Relaxed structures: MnZnS2

In MnZnS2, one Zn atom in 8 was replaced by Mg or Al. All runs used one cell of 32 atoms, in which the atoms and the lattice relaxed.

Mg substituting for Zn in MnZnS2 (Cm), 1 in 8, spin-polarized, relaxed in PBE:
32
Lattice="0 -4.4367 -6.4158 -7.7874 6.6515 0.0024 7.7874 6.6515 0.0024" pbc="T T T"
Mg 0 -4.417 -6.393
Zn -3.889 2.224 -6.408
Zn 0 2.213 -6.403
Zn 3.889 2.224 -6.408
Zn -1.951 5.522 -6.411
Zn 1.951 5.522 -6.411
S -1.948 -1.093 -4.046
S 1.948 -1.093 -4.046
S -3.911 2.229 -4.04
S 0 2.224 -4.033
S 3.911 2.229 -4.04
S -1.949 5.54 -4.037
S 1.949 5.54 -4.037
S 0 8.873 -3.936
Mn 0 -2.21 -3.198
Mn -1.959 1.105 -3.22
Mn 1.959 1.105 -3.22
Mn -3.901 4.423 -3.203
Mn 0 4.419 -3.2
Mn 3.901 4.423 -3.203
Mn -1.958 7.724 -3.182
Mn 1.958 7.724 -3.182
S -3.912 4.44 -0.786
S 0 4.428 -0.783
S 3.912 4.44 -0.786
S -1.944 7.736 -0.771
S 1.944 7.736 -0.771
S -5.781 7.799 -0.812
S 5.781 7.799 -0.812
S 0 11.02 -0.79
Zn -1.964 3.356 -0.003
Zn 1.964 3.356 -0.003

Al substituting for Zn in MnZnS2 (Cm), 1 in 8, spin-polarized, relaxed in PBE:
32
Lattice="0 -4.3938 -6.4185 -7.7253 6.5969 -0.0044 7.7253 6.5969 -0.0044" pbc="T T T"
Al 0 -4.389 -6.412
Zn -1.907 -1.067 -6.389
Zn 1.907 -1.067 -6.389
Zn -3.82 2.184 -6.383
Zn 3.82 2.184 -6.383
Zn -1.971 5.51 -6.386
Zn 1.971 5.51 -6.386
S 0 2.211 -4.068
S 0 8.816 -4.123
S -1.946 -1.102 -4.042
S 1.946 -1.102 -4.042
S -3.833 2.2 -4.033
S 3.833 2.2 -4.033
S -1.926 5.517 -4.044
S 1.926 5.517 -4.044
Mn 0 -2.169 -3.223
Mn -1.896 1.078 -3.21
Mn 1.896 1.078 -3.21
Mn -3.846 4.385 -3.207
Mn 0 4.383 -3.216
Mn 3.846 4.385 -3.207
Mn -1.948 7.701 -3.223
Mn 1.948 7.701 -3.223
S -3.841 4.38 -0.799
S 0 4.398 -0.807
S 3.841 4.38 -0.799
S -5.836 7.652 -0.771
S -1.933 7.714 -0.817
S 1.933 7.714 -0.817
S 5.836 7.652 -0.771
S 0 11.037 -0.783
Zn 0 6.621 -0.007
